Relaxed structures: ScIn2GaO6

In ScIn2GaO6, one In atom in 8 (site 2 of 2) was replaced by Mo, Sn or W. All runs used one cell of 40 atoms, in which the atoms and the lattice relaxed.

Mo substituting for In (site 2 of 2) in ScIn2GaO6 (R3), 1 in 8, spin-polarized, relaxed in PBE (VASP):
{"group": "R3", "cell": {"a": 10.756, "c": 14.397}, "sites": [["Ga", "3a", 0, 0, 0.357], ["Ga", "9b", 0.1665, 0.8321, 0.6857], ["In", "3a", 0, 0, 0.6401], ["In", "9b", 0.0031, 0.5007, 0.6414], ["In", "9b", 0.1667, 0.8331, 0.4718], ["Mo", "3a", 0, 0, 0.1504], ["O", "9b", 0.0041, 0.1806, 0.0846], ["O", "9b", 0.0065, 0.8594, 0.2521], ["O", "9b", 0.0072, 0.689, 0.0826], ["O", "9b", 0.0116, 0.3588, 0.2541], ["O", "9b", 0.0133, 0.8209, 0.5865], ["O", "9b", 0.0178, 0.1618, 0.7504], ["O", "9b", 0.1738, 0.0225, 0.4167], ["O", "9b", 0.1776, 0.6933, 0.5862], ["Sc", "3a", 0, 0, 0.855], ["Sc", "9b", 0.0045, 0.5022, 0.8538]]}

Sn substituting for In (site 2 of 2) in ScIn2GaO6 (R3), 1 in 8, relaxed in PBE (VASP):
{"group": "R3", "cell": {"a": 10.818, "c": 14.379}, "sites": [["Ga", "3a", 0, 0, 0.3554], ["Ga", "9b", 0.1653, 0.832, 0.6853], ["In", "3a", 0, 0, 0.6421], ["In", "9b", 0, 0.5, 0.6399], ["In", "9b", 0.1675, 0.3351, 0.4704], ["O", "9b", 0.005, 0.1852, 0.0851], ["O", "9b", 0.0075, 0.6901, 0.0832], ["O", "9b", 0.0112, 0.8613, 0.2514], ["O", "9b", 0.0114, 0.3597, 0.2547], ["O", "9b", 0.0146, 0.8223, 0.5875], ["O", "9b", 0.0194, 0.162, 0.7512], ["O", "9b", 0.1732, 0.0229, 0.4167], ["O", "9b", 0.1777, 0.6931, 0.5874], ["Sc", "3a", 0, 0, 0.8562], ["Sc", "9b", 0.1684, 0.3371, 0.1888], ["Sn", "3a", 0, 0, 0.1413]]}

W substituting for In (site 2 of 2) in ScIn2GaO6 (R3), 1 in 8, spin-polarized, relaxed in PBE (VASP):
{"group": "R3", "cell": {"a": 10.756, "c": 14.437}, "sites": [["Ga", "3a", 0, 0, 0.3594], ["Ga", "9b", 0.1652, 0.8314, 0.685], ["In", "3a", 0, 0, 0.6401], ["In", "9b", 0.0034, 0.5005, 0.6414], ["In", "9b", 0.1669, 0.8328, 0.4719], ["O", "9b", 0.0028, 0.1768, 0.0848], ["O", "9b", 0.0058, 0.8603, 0.2522], ["O", "9b", 0.0078, 0.6892, 0.0822], ["O", "9b", 0.0118, 0.3587, 0.254], ["O", "9b", 0.013, 0.8204, 0.5865], ["O", "9b", 0.0183, 0.1622, 0.7502], ["O", "9b", 0.1746, 0.0227, 0.417], ["O", "9b", 0.1777, 0.6933, 0.586], ["Sc", "3a", 0, 0, 0.8546], ["Sc", "9b", 0.0054, 0.5028, 0.8536], ["W", "3a", 0, 0, 0.1511]]}
